In8N3As4P (P3m1)

In8N3As4P was modelled from Ga8N3As4Sb (P3m1; itself made from GaAs by substitution) by replacing Ga by In, then replacing Sb by P.

Method
The geometry is from r2SCAN (VASP, 520 eV cutoff) under symmetry constraints. Values from PBEsol (VASP) and the machine-learned potential PET-OMAD-S follow a separate relaxation.

Computing times, on virtual CPUs of a shared Intel Xeon server
Method | k-points | One run
r2SCAN (VASP) | 9×9×1 | 3.2 min on 12 CPUs
PBEsol (VASP) | 9×9×1 | 3.4 min on 6 CPUs
OFR2 (VASP) | 9×9×1 | 5.8 min on 4 CPUs
HSE06 (VASP) | 8×8×1 | 38 min on 16 CPUs
PET-OMAD-S | n/a | under 1 s on 1 CPU
One run is the wall time to compute the 16-atom cell from scratch, at fixed geometry with those k-points, plus any analysis of its bands, orbitals and charges, which differs between methods. HSE06 (VASP) takes its exact exchange from every second k-point along each axis.

The formation energy's elemental references include orthorhombic P. The density of states is a broadened average over interpolated bands, and can be 20% or more from the value at the Fermi level itself.

Structure
data_In8N3As4P
_symmetry_space_group_name_H-M 'P3m1'
_symmetry_Int_Tables_number 156
_cell_length_a 3.996
_cell_length_b 3.996
_cell_length_c 26.554
_cell_angle_alpha 90
_cell_angle_beta 90
_cell_angle_gamma 120
loop_
_atom_site_label
_atom_site_fract_x
_atom_site_fract_y
_atom_site_fract_z
N1 0 0 0.0859
N2 0 0 0.6001
N3 0 0 0.843
In1 0 0 0.2464
In2 0.3333 0.6667 0.1054
In3 0 0 0.5183
In4 0.3333 0.6667 0.3864
In5 0 0 0.7613
In6 0.3333 0.6667 0.6202
In7 0 0 0.004
In8 0.3333 0.6667 0.8628
As1 0.3333 0.6667 0.2054
As2 0 0 0.3449
As3 0.3333 0.6667 0.7198
As4 0.3333 0.6667 0.9625
P1 0.3333 0.6667 0.4816

Properties
Property | Method and value
Formation energy (eV/atom) | r2SCAN gives −0.066, PBEsol gives 0.071, PET-OMAD-S gives 0.071
Volume per atom (Å³) | r2SCAN gives 22.95, PBEsol gives 22.67, PET-OMAD-S gives 22.74
Bulk modulus (GPa) | PET-OMAD-S gives 70
Density of states within 0.4 eV of E_F (states/eV per atom) | r2SCAN gives 0.10, PBEsol gives 0.13

It has no band gap in r2SCAN. It has none in HSE06 either.

Stability
At 0 K, PET-OMAD-S finds no imaginary vibration in a supercell of 64 atoms.